Relaxed structures: In4NAs3

One point defect at a time was put into In4NAs3: In vacancy (next to 2 N); In vacancy (next to 4 As); N interstitial. The perfect cell has 32 atoms. Its lattice was held, and the atoms relaxed.

In4NAs3 (P-4m2), relaxed in r2SCAN:
{"group": "P-4m2", "cell": {"a": 4.136, "c": 11.525}, "sites": [["As", "1d", 0, 0, 0.5], ["As", "2f", 0.5, 0.5, 0.2241], ["In", "2g", 0, 0.5, 0.0864], ["In", "2g", 0, 0.5, 0.6387], ["N", "1a", 0, 0, 0]]}

In4NAs3 (P-4m2), relaxed in PBEsol:
{"group": "P-4m2", "cell": {"a": 4.122, "c": 11.48}, "sites": [["As", "1d", 0, 0, 0.5], ["As", "2f", 0.5, 0.5, 0.224], ["In", "2g", 0, 0.5, 0.0861], ["In", "2g", 0, 0.5, 0.6387], ["N", "1a", 0, 0, 0]]}

A neutral In vacancy (next to 2 N) in In4NAs3 (P-4m2), 32-atom cell, spin-polarized, relaxed in r2SCAN (doubtful: the result may have an error that comes from the set-up or the analysis):
{"group": "Imm2", "cell": {"a": 8.272, "b": 8.272, "c": 23.049}, "sites": [["As", "4c", 0.2439, 0.5, 0.4984], ["As", "4c", 0.2493, 0.5, 0.0003], ["As", "4d", 0, 0.2073, 0.353], ["As", "4d", 0, 0.2467, 0.1382], ["As", "4d", 0, 0.2485, 0.6395], ["As", "4d", 0, 0.2495, 0.8658], ["In", "2a", 0, 0, 0.0665], ["In", "2a", 0, 0, 0.5694], ["In", "2a", 0, 0, 0.7966], ["In", "2b", 0, 0.5, 0.0706], ["In", "2b", 0, 0.5, 0.303], ["In", "2b", 0, 0.5, 0.5712], ["In", "2b", 0, 0.5, 0.7975], ["In", "8e", 0.2346, 0.2474, 0.4284], ["In", "8e", 0.2471, 0.2574, 0.2091], ["N", "4c", 0.211, 0.5, 0.7418], ["N", "4c", 0.2491, 0.5, 0.2542]]}

A neutral In vacancy (next to 2 N) in In4NAs3 (P-4m2), 32-atom cell, spin-polarized, relaxed in PBEsol (doubtful: the result may have an error that comes from the set-up or the analysis):
{"group": "Imm2", "cell": {"a": 8.244, "b": 8.244, "c": 22.961}, "sites": [["As", "4c", 0.2402, 0.5, 0.4979], ["As", "4c", 0.2494, 0.5, 0.9998], ["As", "4d", 0, 0.1978, 0.3505], ["As", "4d", 0, 0.2453, 0.1378], ["As", "4d", 0, 0.2464, 0.6404], ["As", "4d", 0, 0.2486, 0.8663], ["In", "2a", 0, 0, 0.065], ["In", "2a", 0, 0, 0.5697], ["In", "2a", 0, 0, 0.7945], ["In", "2b", 0, 0.5, 0.0708], ["In", "2b", 0, 0.5, 0.3019], ["In", "2b", 0, 0.5, 0.5734], ["In", "2b", 0, 0.5, 0.7957], ["In", "8e", 0.2318, 0.2473, 0.4271], ["In", "8e", 0.2457, 0.2475, 0.2113], ["N", "4c", 0.2165, 0.5, 0.745], ["N", "4c", 0.2482, 0.5, 0.2537]]}

A neutral In vacancy (next to 4 As) in In4NAs3 (P-4m2), 32-atom cell, spin-polarized, relaxed in r2SCAN:
{"group": "Imm2", "cell": {"a": 8.272, "b": 8.272, "c": 23.049}, "sites": [["As", "4c", 0.2129, 0, 0.1194], ["As", "4c", 0.2456, 0.5, 0.1128], ["As", "4c", 0.247, 0.5, 0.3855], ["As", "4c", 0.2493, 0, 0.3883], ["As", "4d", 0, 0.2133, 0.2413], ["As", "4d", 0, 0.2559, 0.75], ["In", "2a", 0, 0, 0.4592], ["In", "2a", 0, 0, 0.6811], ["In", "2a", 0, 0, 0.9555], ["In", "2b", 0, 0.5, 0.187], ["In", "2b", 0, 0.5, 0.4582], ["In", "2b", 0, 0.5, 0.6733], ["In", "2b", 0, 0.5, 0.9577], ["In", "8e", 0.2367, 0.2472, 0.3167], ["In", "8e", 0.248, 0.2403, 0.0456], ["N", "4d", 0, 0.249, 0.9995], ["N", "4d", 0, 0.2521, 0.5021]]}

A neutral In vacancy (next to 4 As) in In4NAs3 (P-4m2), 32-atom cell, spin-polarized, relaxed in PBEsol:
{"group": "Imm2", "cell": {"a": 8.244, "b": 8.244, "c": 22.961}, "sites": [["As", "4c", 0.2052, 0, 0.1228], ["As", "4c", 0.2447, 0.5, 0.1127], ["As", "4c", 0.2453, 0.5, 0.384], ["As", "4c", 0.2482, 0, 0.3886], ["As", "4d", 0, 0.2049, 0.238], ["As", "4d", 0, 0.2572, 0.75], ["In", "2a", 0, 0, 0.4608], ["In", "2a", 0, 0, 0.6813], ["In", "2a", 0, 0, 0.9542], ["In", "2b", 0, 0.5, 0.1878], ["In", "2b", 0, 0.5, 0.458], ["In", "2b", 0, 0.5, 0.6727], ["In", "2b", 0, 0.5, 0.9583], ["In", "8e", 0.2339, 0.2453, 0.3157], ["In", "8e", 0.2471, 0.2371, 0.0464], ["N", "4d", 0, 0.2474, 0.9995], ["N", "4d", 0, 0.2542, 0.5032]]}

A neutral N interstitial in In4NAs3 (P-4m2), 32-atom cell, spin-polarized, relaxed in r2SCAN:
{"group": "F222", "cell": {"a": 11.698, "b": 11.698, "c": 23.049}, "sites": [["As", "4a", 0, 0, 0], ["As", "4b", 0, 0, 0.5], ["As", "8h", 0.25, 0.25, 0.0014], ["As", "16k", 0.007, 0.2495, 0.3619], ["As", "16k", 0.2472, 0.0083, 0.6355], ["In", "16k", 0.113, 0.1045, 0.2952], ["In", "16k", 0.121, 0.131, 0.5677], ["In", "16k", 0.1264, 0.1298, 0.7961], ["In", "16k", 0.1286, 0.1214, 0.0696], ["N", "4d", 0.25, 0.25, 0.75], ["N", "8g", 0, 0, 0.2445], ["N", "8i", 0.25, 0.1943, 0.25]]}

A neutral N interstitial in In4NAs3 (P-4m2), 32-atom cell, spin-polarized, relaxed in PBEsol (doubtful):
{"group": "F222", "cell": {"a": 11.659, "b": 11.659, "c": 22.961}, "sites": [["As", "4a", 0, 0, 0], ["As", "4b", 0, 0, 0.5], ["As", "8h", 0.25, 0.25, 0.0013], ["As", "16k", 0.0058, 0.2494, 0.6381], ["As", "16k", 0.2493, 0.0042, 0.1361], ["In", "16k", 0.109, 0.1032, 0.7957], ["In", "16k", 0.121, 0.1279, 0.069], ["In", "16k", 0.1278, 0.1299, 0.2953], ["In", "16k", 0.1285, 0.1242, 0.5682], ["N", "4c", 0.25, 0.25, 0.25], ["N", "8g", 0, 0, 0.2567], ["N", "8i", 0.25, 0.1964, 0.75]]}
